Cubic NiPtGe from first principles

This crystal was modelled from PdPtGe (F-43m) by replacing Pd by Ni.

Method
VASP relaxed the cell in r2SCAN, with PBE PAW potentials (Ni, Ge_d, Pt), a 500 eV cutoff, Gaussian smearing of 0.1 eV. That geometry also served for RPA@r2SCAN (VASP). A copy was also relaxed with PBEsol (VASP) and the machine-learned potential PET-OMat-S.

Computing times, on virtual CPUs of a shared Intel Xeon server
Method | k-points | One run
r2SCAN (VASP) | 11×11×11 | not given
r2SCAN (GPAW) | 11×11×11 | 84 s on 2 CPUs
PBEsol (VASP) | 11×11×11 | not given
SCAN (VASP) | 11×11×11 | not given
MS1 (VASP) | 11×11×11 | not given
RPA@r2SCAN (VASP) | n/a | not given
PET-OMat-S | n/a | under 1 s on 1 CPU
PBEsol+DMFT (w2dynamics) | 18×18×18 | not given
One run is the wall time to compute the 3-atom cell from scratch, at fixed geometry with those k-points, plus any analysis of its bands, orbitals and charges, which differs between methods. The RPA's time for a cell covers about twenty starts of its program, on the primitive cell and several k-meshes, which count as one run. DMFT's k-points and times are for primitive cells, which can have fewer atoms, and one run covers its bands and all the iterations of its loop.

A machine-learned potential finds that this structure, once disturbed, distorts and gains at least 8 meV per atom. The properties listed below are for a state with no moment on Ni. The RPA's numerical error is about 5 meV per atom in a crystal with a clear gap and 15 in one without, or at times three times that, so it doesn't resolve smaller differences. Its formation energies count from magnetic elements whose own energies can be 0.1 to 0.2 eV per atom off. The Fermi velocity is from interpolated bands, which at times puts it 10 to 20% too low. The density of states is a broadened average over interpolated bands, and can be 20% or more from the value at the Fermi level itself.

Structure
Cubic, F-43m (No. 216), with a = 5.645 Å
Ge 4c (1/4, 1/4, 1/4)
Ni 4a (0, 0, 0)
Pt 4b (0, 0, 1/2)

Properties
Property | Method and value
Formation energy (eV/atom) | r2SCAN gives −0.308, PBEsol gives −0.299, RPA@r2SCAN gives −0.261, PET-OMat-S gives −0.290
Volume per atom (Å³) | r2SCAN gives 14.99, PBEsol gives 14.83, PET-OMat-S gives 15.41
Bulk modulus (GPa) | PET-OMat-S gives 156
Density of states at E_F (states/eV per atom) | r2SCAN gives 0.55, PBEsol gives 0.56
Highest phonon at Γ (cm⁻¹) | PBEsol gives 249, PET-OMat-S gives 234
Mean Fermi velocity (10⁵ m/s) | r2SCAN gives 5.2, PBEsol gives 5.2

It has no band gap in r2SCAN, and the states at the Fermi level are mainly Ni d and Pt d. Dynamical mean-field theory (PBEsol+DMFT in w2dynamics; U = 8.5 eV and J = 0.93 eV on Ni d) describes the paramagnet at 600 K. Such results depend on U and J. The paramagnet is a Fermi liquid. It has a mass enhancement of 1.3 and no large unscreened d moment.

Stability
At 0 K, PET-OMat-S finds no imaginary vibration in a supercell of 24 atoms.